Cu2InAlSe4 (P-3m1)

This crystal was built from Cu2GaAlO4 (P-3m1; itself made from CuGaO2 by substitution) by replacing Ga by In, then replacing O by Se.

Method
Structure relaxed by PBE in the program VASP. Also run on that structure: the hybrid HSE06 (VASP) and r2SCAN+D3(BJ) (GPAW). Relaxed separately: the machine-learned potential MACE-MPA-0.

Computing times, on virtual CPUs of a shared server
Method | k-points | One run
PBE (VASP) | 8×8×2 | not given
r2SCAN+D3(BJ) (GPAW) | 8×8×2 | 8.5 min on 4 CPUs
HSE06 (VASP) | 5×5×1 | not given
MACE-MPA-0 | n/a | under 1 s on 1 CPU
One run is the wall time to compute the 8-atom cell from scratch, at fixed geometry with those k-points, plus any analysis of its bands, orbitals and charges, which differs between methods.

In PBE, the valence edge lies off the points of symmetry and was only roughly located, which at times puts the hole mass 10% or more off.

Properties
Property | Method and value
Band gap (eV) | PBE gives 0.49, HSE06 gives 1.52, r2SCAN+D3(BJ) gives 0.96
Formation energy (eV/atom) | PBE gives −0.364, MACE-MPA-0 gives −0.356
Volume per atom (Å³) | PBE gives 25.00, MACE-MPA-0 gives 24.84
Bulk modulus (GPa) | PBE gives 52, MACE-MPA-0 gives 54
Harmonic-mean electron mass (m_e) | PBE gives 0.130
Harmonic-mean hole mass (m_e) | PBE gives 0.61
Shear modulus (GPa) | PBE gives 13, MACE-MPA-0 gives 11
Highest TO phonon at Γ (cm⁻¹) | PBE gives 336, MACE-MPA-0 gives 328

In PBE the gap is indirect; the valence edge is mainly Se p and Cu d.

Stability
At 0 K, PBE finds no imaginary vibration at the zone centre.

Structure
The crystal is trigonal (P-3m1). Its primitive cell in extended XYZ format, in Å:
8
Lattice="3.9565 0 0 -1.9782 3.4264 0 0 0 14.7521" pbc="T T T"
Se 0 2.284 6.064
Se 1.978 1.142 13.23
Se 0 2.284 1.522
Se 1.978 1.142 8.688
Al 0 0 7.376
Cu 1.978 1.142 10.963
Cu 0 2.284 3.79
In 0 0 0

Al has 6 Se at 2.63 Å; In has 6 Se at 2.74 Å.